Computed properties of Pt3PdSi4 (Pm)

Pt3PdSi4 was derived from Pt3NiSi4 (Pm; itself made from PtSi by substitution) by replacing Ni by Pd.

Method
The geometry is from PBE (VASP, 450 eV cutoff) under symmetry constraints. Values from the machine-learned potential PET-OMat-S follow a separate relaxation.

Computing times, on virtual CPUs of a shared server
Method | k-points | One run
PBE (VASP) | 7×10×6 | 3.9 min on 1 CPU
PET-OMat-S | n/a | under 1 s on 1 CPU
One run is the wall time to compute the 8-atom cell from scratch, at fixed geometry with those k-points, plus any analysis of its bands, orbitals and charges, which differs between methods.

The density of states is a broadened average over interpolated bands, and can be 20% or more from the value at the Fermi level itself.

Structure
The crystal is monoclinic (Pm). Its primitive cell in extended XYZ format, in Å:
8
Lattice="5.6338 0 -0.0057 0 3.6014 0 -0.0064 0 6.03" pbc="T T T"
Si 3.821 0 0.486
Si 1.787 1.801 5.543
Si 1.009 0 2.52
Si 4.638 1.801 3.498
Pd 2.802 0 4.181
Pt 2.83 1.801 1.867
Pt 5.615 0 4.84
Pt 0.007 1.801 1.163

Properties
Method | Formation energy (eV/atom) | Volume per atom (Å³) | Bulk modulus (GPa) | Density of states at E_F (states/eV per atom)
PBE | −0.641 | 15.29 | n/a | 0.25
PET-OMat-S | −0.637 | 15.26 | 167 | n/a

It has no band gap in PBE.

Stability
At 0 K, PET-OMat-S finds no imaginary vibration in a supercell of 64 atoms.